Relaxed structures: Ge8SiC

In Ge8SiC, one Si atom in 5 was replaced by Al, As or Sb. All runs used one cell of 50 atoms, in which the atoms and the lattice relaxed.

Ge8SiC (Imm2), relaxed in r2SCAN:
{"group": "Imm2", "cell": {"a": 3.839, "b": 3.841, "c": 27.291}, "sites": [["C", "2a", 0, 0, 0.8004], ["Ge", "2a", 0, 0, 0.2086], ["Ge", "2a", 0, 0, 0.3921], ["Ge", "2a", 0, 0, 0.6019], ["Ge", "2b", 0, 0.5, 0.1555], ["Ge", "2b", 0, 0.5, 0.3388], ["Ge", "2b", 0, 0.5, 0.5482], ["Ge", "2b", 0, 0.5, 0.762], ["Ge", "2b", 0, 0.5, 0.9455], ["Si", "2a", 0, 0, 0.9969]]}

Ge8SiC (Imm2), relaxed in PBEsol:
{"group": "Imm2", "cell": {"a": 3.834, "b": 3.837, "c": 27.278}, "sites": [["C", "2a", 0, 0, 0.8004], ["Ge", "2a", 0, 0, 0.2092], ["Ge", "2a", 0, 0, 0.3916], ["Ge", "2a", 0, 0, 0.6021], ["Ge", "2b", 0, 0.5, 0.1559], ["Ge", "2b", 0, 0.5, 0.338], ["Ge", "2b", 0, 0.5, 0.5481], ["Ge", "2b", 0, 0.5, 0.7629], ["Ge", "2b", 0, 0.5, 0.9451], ["Si", "2a", 0, 0, 0.9966]]}

Al substituting for Si in Ge8SiC (Imm2), 1 in 5, relaxed in r2SCAN:
50
Lattice="-3.8395 -7.681 0 7.6792 -3.8406 0 -1.9198 5.7608 13.703" pbc="T T T"
Ge 3.843 -9.572 1.349
Ge -0.008 -5.787 1.316
Ge 3.848 -5.735 1.316
Ge -0.003 -1.95 1.349
Ge 3.84 -1.92 1.314
Ge 1.922 -9.579 2.796
Ge 1.92 -5.761 2.785
Ge -1.924 -5.743 2.804
Ge -1.916 -1.938 2.804
Ge 1.918 -1.942 2.796
Ge 1.91 -7.673 4.274
Ge -1.92 -3.841 4.29
Ge 1.93 -3.849 4.274
Ge 5.761 -3.836 4.253
Ge 1.919 -0.004 4.253
Ge -3.845 -3.842 5.723
Ge 0.006 -3.839 5.723
Ge 3.848 -3.845 5.718
Ge 0 0 5.709
Ge 3.831 0.005 5.718
Ge -0.001 -5.762 7.189
Ge 3.841 -5.759 7.189
Ge -0.001 -1.919 7.183
Ge 3.84 -1.92 7.184
Ge 0.001 1.919 7.183
C 1.92 -5.761 8.237
C -1.927 -1.915 8.228
C 1.911 -1.926 8.232
C -1.911 1.926 8.232
C 1.927 1.915 8.228
Ge -1.92 -3.841 9.265
Ge 1.918 -3.841 9.288
Ge -1.918 0.014 9.276
Ge 1.918 -0.014 9.276
Ge 5.761 0.001 9.288
Ge -3.823 -3.84 10.74
Ge -0.016 -3.841 10.74
Ge 3.853 -3.84 10.742
Ge 3.826 -0.001 10.742
Ge 0 0 10.755
Ge -3.809 -1.921 12.172
Ge 0.027 -1.925 12.214
Ge 3.84 -1.92 12.212
Ge -0.027 1.925 12.214
Ge 3.809 1.921 12.172
Al 1.92 -5.761 13.615
Si -1.909 -1.932 13.594
Si 1.933 -1.907 13.641
Si -1.933 1.907 13.641
Si 1.909 1.932 13.594

Al substituting for Si in Ge8SiC (Imm2), 1 in 5, relaxed in PBEsol:
50
Lattice="-3.835 -7.6674 0 7.6702 -3.8339 0 -1.9176 5.7506 13.7026" pbc="T T T"
Ge 3.839 -9.554 1.348
Ge -0.009 -5.779 1.313
Ge 3.844 -5.722 1.313
Ge -0.004 -1.947 1.348
Ge 3.835 -1.917 1.311
Ge 1.919 -9.561 2.798
Ge 1.918 -5.751 2.785
Ge -1.92 -5.732 2.808
Ge -1.915 -1.936 2.808
Ge 1.916 -1.941 2.798
Ge 1.907 -7.658 4.284
Ge -1.917 -3.834 4.302
Ge 1.928 -3.844 4.284
Ge 5.754 -3.829 4.261
Ge 1.916 -0.005 4.261
Ge -3.842 -3.835 5.737
Ge 0.007 -3.832 5.737
Ge 3.845 -3.839 5.731
Ge 0 0 5.721
Ge 3.826 0.005 5.731
Ge -0.001 -5.753 7.211
Ge 3.836 -5.749 7.211
Ge -0.002 -1.915 7.205
Ge 3.835 -1.917 7.206
Ge 0.002 1.915 7.205
C 1.918 -5.751 8.236
C -1.925 -1.91 8.229
C 1.908 -1.923 8.231
C -1.908 1.923 8.231
C 1.925 1.91 8.229
Ge -1.917 -3.834 9.244
Ge 1.915 -3.834 9.268
Ge -1.916 0.014 9.256
Ge 1.916 -0.014 9.256
Ge 5.755 0 9.268
Ge -3.818 -3.835 10.727
Ge -0.017 -3.832 10.727
Ge 3.848 -3.832 10.729
Ge 0 0 10.744
Ge 3.823 -0.002 10.729
Ge -3.804 -1.918 12.161
Ge 0.029 -1.922 12.207
Ge 3.835 -1.917 12.204
Ge -0.029 1.922 12.207
Ge 3.804 1.918 12.161
Al 1.918 -5.751 13.608
Si -1.907 -1.93 13.587
Si 1.932 -1.903 13.636
Si -1.932 1.903 13.636
Si 1.907 1.93 13.587

As substituting for Si in Ge8SiC (Imm2), 1 in 5, relaxed in r2SCAN:
50
Lattice="-3.8516 -7.7052 0 7.703 -3.8526 0 -1.9257 5.7789 13.658" pbc="T T T"
Ge 0.005 -5.769 1.324
Ge 3.846 -5.789 1.324
Ge 3.851 -1.926 1.321
Ge 3.851 -9.569 1.369
Ge 0.001 -1.989 1.369
Ge -1.906 -5.784 2.805
Ge 1.926 -5.779 2.796
Ge -1.946 -1.921 2.805
Ge 1.944 -1.921 2.808
Ge 5.759 -1.932 2.808
Ge 1.927 -7.701 4.261
Ge -1.926 -3.853 4.264
Ge 1.925 -3.857 4.261
Ge 5.777 -3.854 4.271
Ge 1.926 0.001 4.271
Ge -3.852 -3.852 5.713
Ge 0.001 -3.853 5.713
Ge 3.849 -3.851 5.715
Ge 0 0 5.718
Ge 3.854 -0.001 5.715
Ge 0 -5.78 7.171
Ge 3.852 -5.778 7.171
Ge 0.001 -1.928 7.172
Ge 3.851 -1.926 7.172
Ge -0.001 1.928 7.172
C 1.926 -5.779 8.202
C -1.924 -1.924 8.203
C 1.928 -1.928 8.202
C -1.928 1.928 8.202
C 1.924 1.924 8.203
Ge -1.926 -3.853 9.226
Ge 1.925 -3.855 9.223
Ge -1.922 -0.002 9.228
Ge 1.922 0.002 9.228
Ge 5.778 0.002 9.223
Ge -3.855 -3.871 10.686
Ge 0.004 -3.834 10.686
Ge 3.847 -3.835 10.683
Ge 0 0 10.691
Ge 3.856 -0.017 10.683
Ge -3.786 -1.926 12.109
Ge 3.786 1.926 12.109
Ge -0.01 -1.92 12.154
Ge 3.851 -1.926 12.158
Ge 0.01 1.92 12.154
As 1.926 -5.779 13.571
Si -1.918 -1.921 13.589
Si 1.921 -1.919 13.55
Si -1.921 1.919 13.55
Si 1.918 1.921 13.589

As substituting for Si in Ge8SiC (Imm2), 1 in 5, relaxed in PBEsol:
50
Lattice="-3.847 -7.6952 0 7.694 -3.8476 0 -1.9235 5.7714 13.645" pbc="T T T"
Ge 0.006 -5.758 1.321
Ge 3.841 -5.785 1.321
Ge 3.847 -1.924 1.318
Ge 3.846 -9.556 1.366
Ge 0.001 -1.987 1.366
Ge -1.903 -5.776 2.805
Ge 1.923 -5.771 2.797
Ge -1.944 -1.919 2.805
Ge 1.943 -1.918 2.81
Ge 5.751 -1.93 2.81
Ge 1.925 -7.691 4.267
Ge 1.922 -3.852 4.267
Ge -1.924 -3.848 4.268
Ge 5.771 -3.849 4.277
Ge 1.923 0.002 4.277
Ge -3.848 -3.847 5.722
Ge 0.001 -3.848 5.722
Ge 3.844 -3.846 5.724
Ge 0 0 5.728
Ge 3.85 -0.001 5.724
Ge -0.001 -5.772 7.185
Ge 3.848 -5.77 7.185
Ge 0.001 -1.925 7.186
Ge 3.847 -1.924 7.186
Ge -0.001 1.925 7.186
C 1.923 -5.771 8.194
C -1.921 -1.922 8.195
C 1.926 -1.925 8.194
C -1.926 1.925 8.194
C 1.921 1.922 8.195
Ge 1.922 -3.85 9.195
Ge -1.924 -3.848 9.199
Ge -1.92 -0.002 9.2
Ge 1.92 0.002 9.2
Ge 5.772 0.003 9.195
Ge -3.851 -3.866 10.663
Ge 0.004 -3.829 10.663
Ge 3.843 -3.83 10.659
Ge 0 0 10.667
Ge 3.851 -0.018 10.659
Ge -3.781 -1.923 12.089
Ge -0.013 -1.917 12.134
Ge 3.847 -1.924 12.138
Ge 0.013 1.917 12.134
Ge 3.781 1.923 12.089
Si 1.917 -1.917 13.53
Si -1.917 1.917 13.53
As 1.923 -5.771 13.552
Si -1.916 -1.917 13.572
Si 1.916 1.917 13.572

Sb substituting for Si in Ge8SiC (Imm2), 1 in 5, relaxed in r2SCAN:
50
Lattice="-3.8645 -7.7319 0 7.7287 -3.8659 0 -1.9321 5.7989 13.6955" pbc="T T T"
Ge 0.003 -5.816 1.326
Ge 3.861 -5.782 1.326
Ge 3.864 -1.933 1.319
Ge 3.865 -9.499 1.451
Ge -0.001 -2.099 1.451
Ge -1.894 -5.79 2.841
Ge 1.932 -5.799 2.804
Ge -1.97 -1.942 2.841
Ge 1.97 -1.947 2.84
Ge 5.759 -1.919 2.84
Ge 1.922 -7.716 4.289
Ge -1.932 -3.866 4.308
Ge 1.943 -3.882 4.289
Ge 5.8 -3.864 4.284
Ge 1.928 -0.002 4.284
Ge -3.872 -3.869 5.739
Ge 0.008 -3.863 5.739
Ge 3.87 -3.87 5.738
Ge 0 0 5.736
Ge 3.859 0.004 5.738
Ge -0.006 -5.799 7.191
Ge 3.87 -5.799 7.191
Ge 0 -1.934 7.19
Ge 3.864 -1.933 7.188
Ge 0 1.934 7.19
C 1.932 -5.799 8.221
C -1.939 -1.929 8.216
C 1.923 -1.938 8.218
C -1.923 1.938 8.218
C 1.939 1.929 8.216
Ge -1.932 -3.866 9.226
Ge 1.93 -3.873 9.243
Ge -1.922 0.016 9.24
Ge 1.922 -0.016 9.24
Ge 5.798 0.008 9.243
Ge -3.856 -3.903 10.689
Ge -0.009 -3.829 10.689
Ge 3.873 -3.828 10.688
Ge 0 0 10.719
Ge 3.855 -0.038 10.688
Ge -3.695 -1.933 12.063
Ge 3.695 1.933 12.063
Ge 0.017 -1.928 12.19
Ge 3.864 -1.933 12.198
Ge -0.017 1.928 12.19
Sb 1.932 -5.799 13.607
Si -1.892 -1.939 13.616
Si 1.939 -1.892 13.598
Si -1.939 1.892 13.598
Si 1.892 1.939 13.616

Sb substituting for Si in Ge8SiC (Imm2), 1 in 5, relaxed in PBEsol:
50
Lattice="-3.8598 -7.7215 0 7.7192 -3.8606 0 -1.9297 5.7911 13.6787" pbc="T T T"
Ge 0.004 -5.806 1.322
Ge 3.856 -5.776 1.322
Ge 3.86 -1.93 1.314
Ge 3.861 -9.483 1.45
Ge -0.001 -2.099 1.45
Ge -1.89 -5.782 2.841
Ge 1.93 -5.791 2.804
Ge -1.97 -1.939 2.841
Ge 1.97 -1.944 2.84
Ge 5.749 -1.917 2.84
Ge 1.919 -7.705 4.294
Ge -1.93 -3.861 4.312
Ge 1.94 -3.877 4.294
Ge 5.793 -3.858 4.29
Ge 1.926 -0.002 4.29
Ge -3.868 -3.864 5.746
Ge 0.008 -3.857 5.746
Ge 3.865 -3.865 5.745
Ge 0 0 5.744
Ge 3.854 0.004 5.745
Ge -0.005 -5.791 7.203
Ge 3.864 -5.791 7.203
Ge -0.001 -1.932 7.203
Ge 3.86 -1.93 7.202
Ge 0.001 1.932 7.203
C 1.93 -5.791 8.21
C -1.937 -1.926 8.207
C 1.921 -1.936 8.208
C -1.921 1.936 8.208
C 1.937 1.925 8.207
Ge -1.93 -3.861 9.196
Ge 1.927 -3.868 9.211
Ge -1.92 0.015 9.21
Ge 1.92 -0.015 9.21
Ge 5.792 0.007 9.211
Ge -3.852 -3.901 10.662
Ge -0.008 -3.821 10.662
Ge 3.867 -3.82 10.661
Ge 0 0 10.693
Ge 3.852 -0.04 10.661
Ge -3.689 -1.93 12.037
Ge 3.689 1.93 12.037
Ge 0.015 -1.924 12.167
Ge 3.86 -1.93 12.175
Ge -0.015 1.924 12.167
Sb 1.93 -5.791 13.584
Si -1.891 -1.936 13.595
Si 1.936 -1.891 13.574
Si -1.936 1.891 13.574
Si 1.891 1.936 13.595
